Relaxed structures: MgGeP2

The amount of W in MgGeP2 was varied, by putting it in place of one Mg atom in cells of 32 and 16 atoms. In each cell the atoms and the lattice relaxed.

MgGeP2 (I-42d), relaxed in MS0 (VASP):
{"group": "I-42d", "cell": {"a": 5.738, "c": 10.684}, "sites": [["Ge", "4b", 0, 0, 0.5], ["Mg", "4a", 0, 0, 0], ["P", "8d", 0.2194, 0.75, 0.625]]}

W substituting for Mg in MgGeP2 (I-42d), 12.5% W, relaxed in r2SCAN (VASP):
{"group": "I-4", "cell": {"a": 8.035, "c": 21.67}, "sites": [["Ge", "4e", 0, 0, 0.248], ["Ge", "4f", 0, 0.5, 0.0019], ["Ge", "8g", 0.2472, 0.2528, 0.6237], ["Mg", "2a", 0, 0, 0], ["Mg", "2b", 0, 0, 0.5], ["Mg", "2c", 0, 0.5, 0.25], ["Mg", "8g", 0.2441, 0.2483, 0.8735], ["P", "8g", 0.0113, 0.7382, 0.436], ["P", "8g", 0.013, 0.7354, 0.9393], ["P", "8g", 0.0145, 0.2555, 0.6917], ["P", "8g", 0.0186, 0.2363, 0.1868], ["W", "2d", 0, 0.5, 0.75]]}

W substituting for Mg in MgGeP2 (I-42d), 12.5% W, relaxed in PBEsol (Quantum ESPRESSO):
{"group": "I-4", "cell": {"a": 8.032, "c": 21.594}, "sites": [["Ge", "4e", 0, 0, 0.2483], ["Ge", "4f", 0, 0.5, 0.0024], ["Ge", "8g", 0.2466, 0.253, 0.6232], ["Mg", "2a", 0, 0, 0], ["Mg", "2b", 0, 0, 0.5], ["Mg", "2c", 0, 0.5, 0.25], ["Mg", "8g", 0.2423, 0.248, 0.8725], ["P", "8g", 0.0095, 0.7386, 0.4356], ["P", "8g", 0.0123, 0.7353, 0.9396], ["P", "8g", 0.0159, 0.2572, 0.692], ["P", "8g", 0.0203, 0.2364, 0.187], ["W", "2d", 0, 0.5, 0.75]]}

W substituting for Mg in MgGeP2 (I-42d), 12.5% W, relaxed in MS0 (VASP):
{"group": "I-4", "cell": {"a": 8.035, "c": 21.604}, "sites": [["Ge", "4e", 0, 0, 0.248], ["Ge", "4f", 0, 0.5, 0.0018], ["Ge", "8g", 0.2458, 0.2515, 0.6235], ["Mg", "2a", 0, 0, 0], ["Mg", "2b", 0, 0, 0.5], ["Mg", "2c", 0, 0.5, 0.25], ["Mg", "8g", 0.2432, 0.2477, 0.8734], ["P", "8g", 0.0106, 0.7378, 0.4361], ["P", "8g", 0.0142, 0.7349, 0.9393], ["P", "8g", 0.0146, 0.2541, 0.6914], ["P", "8g", 0.02, 0.2359, 0.1867], ["W", "2d", 0, 0.5, 0.75]]}

W substituting for Mg in MgGeP2 (I-42d), 12.5% W, relaxed in HSE06 (VASP):
{"group": "I-4", "cell": {"a": 8.025, "c": 21.645}, "sites": [["Ge", "4e", 0, 0, 0.2482], ["Ge", "4f", 0, 0.5, 0.002], ["Ge", "8g", 0.2471, 0.2526, 0.6239], ["Mg", "2a", 0, 0, 0], ["Mg", "2b", 0, 0, 0.5], ["Mg", "2c", 0, 0.5, 0.25], ["Mg", "8g", 0.2439, 0.249, 0.8734], ["P", "8g", 0.0115, 0.7379, 0.4359], ["P", "8g", 0.0135, 0.735, 0.9392], ["P", "8g", 0.0155, 0.2539, 0.6917], ["P", "8g", 0.0184, 0.236, 0.1868], ["W", "2d", 0, 0.5, 0.75]]}

W substituting for Mg in MgGeP2 (I-42d), 25% W, relaxed in r2SCAN (VASP):
16
Lattice="2.8035 2.8269 -5.4814 2.8035 2.8269 5.4814 5.6327 -5.6795 0" pbc="T T T"
P 4.359 1.389 -4.152
P 6.997 -1.332 -3.997
Ge 5.626 -2.846 -2.703
W 8.43 -0.019 -2.702
P 7.061 -4.098 -1.391
P 4.191 -1.594 -1.391
P 9.743 -1.46 -1.434
P 7.117 1.422 -1.434
Mg 5.659 -5.62 -0.001
Ge 2.849 -2.859 0.011
Ge 8.404 -2.833 0.011
Mg 5.593 -0.072 -0.001
P 4.065 1.425 1.329
P 7.059 -1.533 1.484
Ge 2.81 -0.006 2.686
Mg 5.613 2.821 2.724

W substituting for Mg in MgGeP2 (I-42d), 25% W, relaxed in PBEsol (Quantum ESPRESSO):
16
Lattice="2.7952 2.8301 -5.4659 2.7952 2.8301 5.4659 5.6179 -5.6875 0" pbc="T T T"
P 4.343 1.394 -4.142
P 6.987 -1.324 -3.977
Ge 5.611 -2.851 -2.704
W 8.406 -0.021 -2.682
P 7.048 -4.101 -1.397
P 4.174 -1.6 -1.397
P 9.711 -1.461 -1.429
P 7.101 1.42 -1.429
Mg 5.646 -5.615 -0.005
Ge 2.846 -2.863 0.015
Ge 8.376 -2.839 0.015
Mg 5.576 -0.086 -0.005
P 4.056 1.423 1.324
P 7.03 -1.548 1.489
Ge 2.802 -0.007 2.684
Mg 5.597 2.823 2.712

W substituting for Mg in MgGeP2 (I-42d), 25% W, relaxed in MS0 (VASP):
16
Lattice="2.8024 2.8243 -5.4813 2.8024 2.8243 5.4813 5.624 -5.6679 0" pbc="T T T"
P 4.353 1.39 -4.157
P 6.976 -1.333 -3.998
Ge 5.619 -2.839 -2.688
W 8.422 -0.014 -2.704
P 7.046 -4.093 -1.383
P 4.192 -1.585 -1.383
P 9.73 -1.472 -1.435
P 7.113 1.443 -1.435
Mg 5.633 -5.617 -0.006
Ge 2.851 -2.846 0.015
Ge 8.387 -2.832 0.015
Mg 5.605 -0.061 -0.006
P 4.063 1.424 1.325
P 7.064 -1.52 1.483
Ge 2.807 -0.005 2.671
Mg 5.61 2.82 2.725

W substituting for Mg in MgGeP2 (I-42d), 25% W, relaxed in HSE06 (VASP):
16
Lattice="2.7937 2.8236 -5.4677 2.7937 2.8236 5.4677 5.6254 -5.685 0" pbc="T T T"
P 4.346 1.382 -4.143
P 6.975 -1.341 -3.987
Ge 5.616 -2.852 -2.697
W 8.41 -0.028 -2.688
P 7.044 -4.104 -1.385
P 4.188 -1.6 -1.385
P 9.723 -1.485 -1.441
P 7.097 1.429 -1.441
Mg 5.645 -5.629 -0.001
Ge 2.847 -2.862 0.013
Ge 8.385 -2.842 0.013
Mg 5.587 -0.075 -0.001
P 4.054 1.423 1.325
P 7.051 -1.539 1.48
Ge 2.803 -0.009 2.676
Mg 5.597 2.814 2.727
